Tetragonal Ta5W4 from first principles

The starting structure is a calculated one from the Alexandria database (agm003292567).

r2SCAN: meta-GGA DFT (our DFT code), gave the structure
HSE06: hybrid DFT (our DFT code), at the r2SCAN geometry
PBEsol: plane-wave DFT (our DFT code), relaxed for itself

Computing times, on virtual CPUs of a shared Intel Xeon server
Method | k-points | One run
r2SCAN (our DFT code) | 10×10×10 | 83 s on 2 CPUs
r2SCAN (VASP) | 10×10×10 | not given
PBEsol (our DFT code) | 10×10×10 | 1.8 min on 1 CPU
r2SCAN (our DFT code, second run) | 10×10×10 | 1.7 min on 1 CPU
HSE06 (our DFT code) | 10×10×10 | 5.1 min on 16 CPUs
HISS (our DFT code) | 10×10×10 | 1.8 min on 16 CPUs
One run is the wall time to compute the 9-atom cell from scratch, at fixed geometry with those k-points, plus any analysis of its bands, orbitals and charges, which differs between methods.

HSE06 tends to make a metal's bands too wide and its moments too large, so a GGA is often nearer to measurement. The density of states is a broadened average over interpolated bands, and can be 20% or more from the value at the Fermi level itself.

The crystal is tetragonal (I4/mmm). Its primitive cell in JSON:
{"lattice_angstrom": [[0.0, 0.0, -3.2252], [4.8645, -4.8645, -1.6126], [-4.8645, -4.8645, 1.6126]], "species": ["Ta", "Ta", "Ta", "Ta", "Ta", "W", "W", "W", "W"], "fractional": [[0.0, 0.0, 0.0], [0.6732, 0.3268, 0.6732], [0.3268, 0.6732, 0.3268], [0.0, 0.6732, 0.6732], [0.0, 0.3268, 0.3268], [0.6691, 0.0, 0.3381], [0.3309, 0.0, 0.6619], [0.3309, 0.3381, 0.0], [0.6691, 0.6619, 0.0]]}

Property | Method and value
Formation energy (eV/atom) | r2SCAN gives −0.088, PBEsol gives −0.089
Volume per atom (Å³) | r2SCAN gives 16.96, PBEsol gives 16.65
Bulk modulus (GPa) | PBEsol gives 253
Density of states at E_F (states/eV per atom) | r2SCAN gives 0.75, HSE06 gives 0.66, PBEsol gives 0.75
Shear modulus (GPa) | PBEsol gives 79
Debye temperature from elasticity (K) | PBEsol gives 273

It has no band gap in r2SCAN, and the states at the Fermi level are mainly Ta d and W d. It has none in HSE06 or HISS either.

At 0 K, PBEsol finds no imaginary vibration at the zone centre.